Relaxed structures: Ga2Al13SiAs16

A second Si atom was put on Al sites at different distances from the first, in Si-doped GaAl7As8. All runs used one cell of 32 atoms, in which the atoms and the lattice relaxed.

Ga2Al13SiAs16 (Fmm2), relaxed in PBEsol:
{"group": "Fmm2", "cell": {"a": 16.045, "b": 16.067, "c": 11.263}, "sites": [["Al", "4a", 0, 0, 0.2504], ["Al", "8b", 0.25, 0.25, 0.2499], ["Al", "8d", 0.2499, 0, 0.7475], ["Al", "16e", 0.1234, 0.1259, 0.9992], ["Al", "16e", 0.1257, 0.1235, 0.5007], ["As", "8c", 0, 0.1225, 0.6287], ["As", "8c", 0, 0.1253, 0.1259], ["As", "8d", 0.1223, 0, 0.8716], ["As", "8d", 0.1258, 0, 0.3744], ["As", "16e", 0.1249, 0.249, 0.3762], ["As", "16e", 0.2489, 0.125, 0.1238], ["Ga", "8c", 0, 0.2498, 0.2521], ["Si", "4a", 0, 0, 0.7498]]}

GaAl6SiAs8 (P1), close pair, relaxed in PBEsol:
32
Lattice="-7.9868 -0.0275 5.6224 0.0179 -8.0191 5.6867 8.0332 -0.0168 5.6882" pbc="T T T"
Ga 0.008 -0.009 0.027
Al -1.977 -1.999 2.828
As -1.967 -3.998 4.247
Al 0.033 -4.003 5.667
Al 4.002 -4 5.678
Al -4.007 -0.041 5.651
Si 4.036 -0.022 5.679
As -3.976 -2.059 7.039
As -7.961 -2.041 7.043
As 0.067 -6.001 7.107
As 3.991 -6.002 7.131
As 0.017 -2.007 7.085
As 4.055 -1.982 7.08
Al -1.954 -6.055 8.507
Si 2.031 -6.026 8.504
Al -5.956 -2.032 8.452
Al -1.999 -2.048 8.488
Al 2.026 -2.03 8.47
Al 5.999 -6.021 8.564
As -1.967 -8.029 9.941
As 2.093 -7.977 9.942
As 2.048 -4.065 9.879
As -5.962 -4.034 9.866
As -1.976 -4.049 9.904
As 2.039 -0.049 9.905
As 6.016 -8.028 9.997
Al 0.029 -4.07 11.316
Al 4.059 -4.079 11.308
Ga 0.036 -8.024 11.356
As 4.073 -6.084 12.742
As 0.02 -6.042 12.772
Al 2.04 -6.077 14.16

GaAl6SiAs8 (Pmm2), far pair, relaxed in PBEsol:
{"group": "Pmm2", "cell": {"a": 8.032, "b": 8.062, "c": 5.615}, "sites": [["Al", "1c", 0.5, 0, 0.9998], ["Al", "1d", 0.5, 0.5, 0.0073], ["Al", "4i", 0.2487, 0.2514, 0.5003], ["As", "2e", 0.2496, 0, 0.7457], ["As", "2f", 0.2481, 0.5, 0.7566], ["As", "2g", 0, 0.2528, 0.2428], ["As", "2h", 0.5, 0.2499, 0.2531], ["Ga", "1a", 0, 0, 0.9946], ["Si", "1b", 0, 0.5, 0.0004]]}
